Computed properties of MgCd3Cu6Si2 (P3m1)

MgCd3Cu6Si2 was modelled from Mg2Cu3Si (P63/mmc) by replacing 75% of the Mg by Cd in an ordered pattern.

Method
We optimised the atoms and lattice with plane-wave r2SCAN in VASP, keeping the symmetry. For comparison we relaxed it with the machine-learned potential MACE-MPA-0.

Computing times, on virtual CPUs of a shared Intel Xeon server
Method | k-points | One run
r2SCAN (VASP) | 7×7×4 | not given
r2SCAN (GPAW) | 7×7×4 | 12 min on 8 CPUs
TM (VASP) | 7×7×4 | not given
HSE06 (VASP) | 6×6×4 | not given
MACE-MPA-0 | n/a | under 1 s on 1 CPU
One run is the wall time to compute the 12-atom cell from scratch, at fixed geometry with those k-points, plus any analysis of its bands, orbitals and charges, which differs between methods. HSE06 (VASP) takes its exact exchange from every second k-point along each axis.

In a related crystal, the density of states within 0.4 eV of E_F still moved on a denser k-mesh. The density of states is a broadened average over interpolated bands, and can be 20% or more from the value at the Fermi level itself. The k-mesh alone can make changes of about 3% in the density of states, so its trend here is hardly resolved.

Structure
data_MgCd3Cu6Si2
_symmetry_space_group_name_H-M 'P3m1'
_symmetry_Int_Tables_number 156
_cell_length_a 5.051
_cell_length_b 5.051
_cell_length_c 7.832
_cell_angle_alpha 90
_cell_angle_beta 90
_cell_angle_gamma 120
loop_
_atom_site_label
_atom_site_fract_x
_atom_site_fract_y
_atom_site_fract_z
Mg1 0.3333 0.6667 0.0601
Cd1 0.6667 0.3333 0.9396
Cd2 0.6667 0.3333 0.5639
Cd3 0.3333 0.6667 0.4326
Si1 0 0 0.0011
Si2 0 0 0.5009
Cu1 0.3344 0.1672 0.2495
Cu2 0.1678 0.3356 0.7511

Properties
Formation energy (eV/atom): r2SCAN gives −0.072, MACE-MPA-0 gives −0.074
Volume per atom (Å³): r2SCAN gives 14.42, MACE-MPA-0 gives 14.86
Bulk modulus (GPa): MACE-MPA-0 gives 98
Density of states within 0.4 eV of E_F (states/eV per atom): r2SCAN gives 0.21

It has no band gap in r2SCAN. It has none in HSE06 either.

Stability
At 0 K, MACE-MPA-0 finds no imaginary vibration in a supercell of 48 atoms. Its r2SCAN energy of mixing from Mg2Cu3Si and Cd2Cu3Si in the P63/mmc structure is −6 meV/atom.